Relaxed structures: TiV2NiSi2

Films of TiV2NiSi2 with (11-20) faces were cut to different thicknesses. Each has the bulk's composition, and bare surfaces. Indices refer to the conventional cell of the ordered crystal (R-3m). The in-plane lattice was held at the bulk's, and all atoms relaxed.

TiV2NiSi2 (R-3m), relaxed in PBEsol:
{"group": "R-3m", "cell": {"a": 3.686, "c": 23.211}, "sites": [["Ni", "3a", 0, 0, 0], ["Si", "6c", 0, 0, 0.1022], ["Ti", "3b", 0, 0, 0.5], ["V", "6c", 0, 0, 0.3775]]}

The (11-20) surface of TiV2NiSi2 (R-3m), 3.7 Å film, relaxed in r2SCAN:
12
Lattice="8.0344 -0.0194 0 -1.7134 6.223 0 0 0 14.8439" pbc="T T F"
Ni -0.857 3.111 5.802
Si 4.977 2.268 6.229
Si 1.343 3.936 6.229
Ti 4.017 -0.01 7.076
V 6.828 1.043 7.307
V -0.507 5.16 7.307
V 0.35 2.049 7.537
V 5.971 4.155 7.537
Ti 3.16 3.102 7.768
Si 2.2 0.824 8.615
Si 4.121 5.379 8.615
Ni 0 0 9.042

The (11-20) surface of TiV2NiSi2 (R-3m), 3.7 Å film, relaxed in PBEsol:
12
Lattice="8.0243 0.0018 0 -1.695 6.156 0 0 0 14.8439" pbc="T T F"
Ni -0.847 3.078 5.813
Si 4.968 2.263 6.224
Si 1.361 3.895 6.224
Ti 4.012 0.001 7.063
V 6.819 1.038 7.294
V -0.49 5.12 7.294
V 0.358 2.042 7.55
V 5.971 4.116 7.55
Ti 3.165 3.079 7.781
Si 2.209 0.817 8.62
Si 4.12 5.341 8.62
Ni 0 0 9.031

The (11-20) surface of TiV2NiSi2 (R-3m), 5.5 Å film, spin-polarized, relaxed in r2SCAN (doubtful):
18
Lattice="8.0344 -0.0194 0 -1.7134 6.223 0 0 0 16.6878" pbc="T T F"
V 6.754 0.599 6.306
V -0.433 5.605 6.306
Ni -0.857 3.111 6.554
Ti 4.017 -0.01 6.746
Si 5.016 2.378 6.655
Si 1.305 3.826 6.655
Ni 0 0 8.344
Si 2.217 0.583 8.344
V 0.368 2.269 8.344
Ti 3.16 3.102 8.344
V 5.953 3.934 8.344
Si 4.104 5.621 8.344
Ti 4.017 -0.01 9.942
Si 5.016 2.378 10.033
Si 1.305 3.826 10.033
Ni -0.857 3.111 10.134
V 6.754 0.599 10.382
V -0.433 5.605 10.382

The (11-20) surface of TiV2NiSi2 (R-3m), 5.5 Å film, spin-polarized, relaxed in PBEsol:
18
Lattice="8.0243 0.0018 0 -1.695 6.156 0 0 0 16.6878" pbc="T T F"
V 6.781 0.643 6.378
V -0.452 5.514 6.378
Ni -0.847 3.078 6.593
Ti 4.012 0.001 6.718
Si 5.012 2.333 6.707
Si 1.317 3.825 6.707
Ni 0 0 8.344
Si 2.236 0.579 8.344
V 0.393 2.245 8.344
Ti 3.165 3.079 8.344
V 5.936 3.913 8.344
Si 4.093 5.579 8.344
Ti 4.012 0.001 9.97
Si 5.012 2.333 9.981
Si 1.317 3.825 9.981
Ni -0.847 3.078 10.095
V 6.781 0.643 10.31
V -0.452 5.514 10.31

The (11-20) surface of TiV2NiSi2 (R-3m), 7.4 Å film, relaxed in r2SCAN:
24
Lattice="8.0344 -0.0194 0 -1.7134 6.223 0 0 0 18.5317" pbc="T T F"
Ni -0.857 3.111 5.915
Si 5.344 1.946 6.793
Si 0.977 4.257 6.793
V 1.288 0.173 6.9
V 5.033 6.03 6.9
V 0.017 1.944 7.65
V 6.304 4.26 7.65
Ti 4.017 -0.01 7.849
Ti 3.16 3.102 7.794
Ni 0 0 9.095
Si 2.042 1.009 9.209
Si 4.279 5.195 9.209
Si 5.136 2.084 9.323
Si 1.185 4.12 9.323
Ni -0.857 3.111 9.436
Ti 4.017 -0.01 10.738
Ti 3.16 3.102 10.682
V 7.161 1.148 10.882
V -0.84 5.056 10.882
V 5.889 2.919 11.631
V 0.432 3.285 11.631
Si 1.833 1.146 11.738
Si 4.488 5.058 11.738
Ni 0 0 12.616

The (11-20) surface of TiV2NiSi2 (R-3m), 7.4 Å film, relaxed in PBEsol:
24
Lattice="8.0243 0.0018 0 -1.695 6.156 0 0 0 18.5317" pbc="T T F"
Ni -0.847 3.078 5.907
Si 5.36 1.926 6.8
Si 0.969 4.231 6.8
V 1.287 0.23 6.918
V 5.042 5.928 6.918
V 0.059 1.929 7.637
V 6.27 4.229 7.637
Ti 3.165 3.079 7.787
Ti 4.012 0.001 7.851
Ni 0 0 9.106
Si 2.048 1.027 9.216
Si 4.281 5.131 9.216
Si 5.128 2.053 9.315
Si 1.201 4.105 9.315
Ni -0.847 3.078 9.426
Ti 4.012 0.001 10.744
Ti 3.165 3.079 10.68
V 7.117 1.151 10.894
V -0.788 5.007 10.894
V 5.89 2.85 11.613
V 0.44 3.308 11.613
Si 1.817 1.153 11.732
Si 4.513 5.004 11.732
Ni 0 0 12.624
